Relaxed structures: AlN

Biaxial strain was applied to AlN in the (110) plane. Positive strain is tensile. The atoms and the rest of the lattice relaxed, so that the only stress is the imposed one.

AlN (F-43m), -1.6% biaxial strain in the (110) plane, relaxed in PBE (VASP):
{"group": "Imm2", "cell": {"a": 3.062, "b": 3.138, "c": 4.331}, "sites": [["Al", "2a", 0, 0, 0.0018], ["N", "2b", 0, 0.5, 0.2482]]}

AlN (F-43m), -1.6% biaxial strain in the (110) plane, relaxed in PBE+D3 (CP2K):
{"group": "Imm2", "cell": {"a": 3.044, "b": 3.119, "c": 4.305}, "sites": [["Al", "2a", 0, 0, 0.0018], ["N", "2b", 0, 0.5, 0.2482]]}

AlN (F-43m), -0.8% biaxial strain in the (110) plane, relaxed in PBE (VASP):
{"group": "Imm2", "cell": {"a": 3.087, "b": 3.124, "c": 4.366}, "sites": [["Al", "2a", 0, 0, 0.0008], ["N", "2b", 0, 0.5, 0.2492]]}

AlN (F-43m), -0.8% biaxial strain in the (110) plane, relaxed in PBE+D3 (CP2K):
{"group": "Imm2", "cell": {"a": 3.069, "b": 3.106, "c": 4.34}, "sites": [["Al", "2a", 0, 0, 0.0009], ["N", "2b", 0, 0.5, 0.2491]]}

AlN (F-43m), +0.8% biaxial strain in the (110) plane, relaxed in PBE (VASP):
{"group": "Imm2", "cell": {"a": 3.101, "b": 3.137, "c": 4.436}, "sites": [["Al", "2a", 0, 0, 0.0007], ["N", "2b", 0, 0.5, 0.2493]]}

AlN (F-43m), +0.8% biaxial strain in the (110) plane, relaxed in PBE+D3 (CP2K):
{"group": "Imm2", "cell": {"a": 3.083, "b": 3.118, "c": 4.41}, "sites": [["Al", "2a", 0, 0, 0.9993], ["N", "2b", 0, 0.5, 0.7507]]}

AlN (F-43m), +1.6% biaxial strain in the (110) plane, relaxed in PBE (VASP):
{"group": "Imm2", "cell": {"a": 3.091, "b": 3.162, "c": 4.472}, "sites": [["Al", "2a", 0, 0, 0.0013], ["N", "2b", 0, 0.5, 0.2487]]}

AlN (F-43m), +1.6% biaxial strain in the (110) plane, relaxed in PBE+D3 (CP2K):
{"group": "Imm2", "cell": {"a": 3.073, "b": 3.143, "c": 4.445}, "sites": [["Al", "2a", 0, 0, 0.0014], ["N", "2b", 0, 0.5, 0.2486]]}

AlN (F-43m), +1.6% biaxial strain in the (110) plane, other dimensions held, relaxed in PBE (VASP):
{"group": "Imm2", "cell": {"a": 3.112, "b": 3.162, "c": 4.472}, "sites": [["Al", "2a", 0, 0, 0.0009], ["N", "2b", 0, 0.5, 0.2491]]}

AlN (F-43m), +1.6% biaxial strain in the (110) plane, other dimensions held, relaxed in PBE+D3 (CP2K):
{"group": "Imm2", "cell": {"a": 3.094, "b": 3.143, "c": 4.445}, "sites": [["Al", "2a", 0, 0, 0.0009], ["N", "2b", 0, 0.5, 0.2491]]}
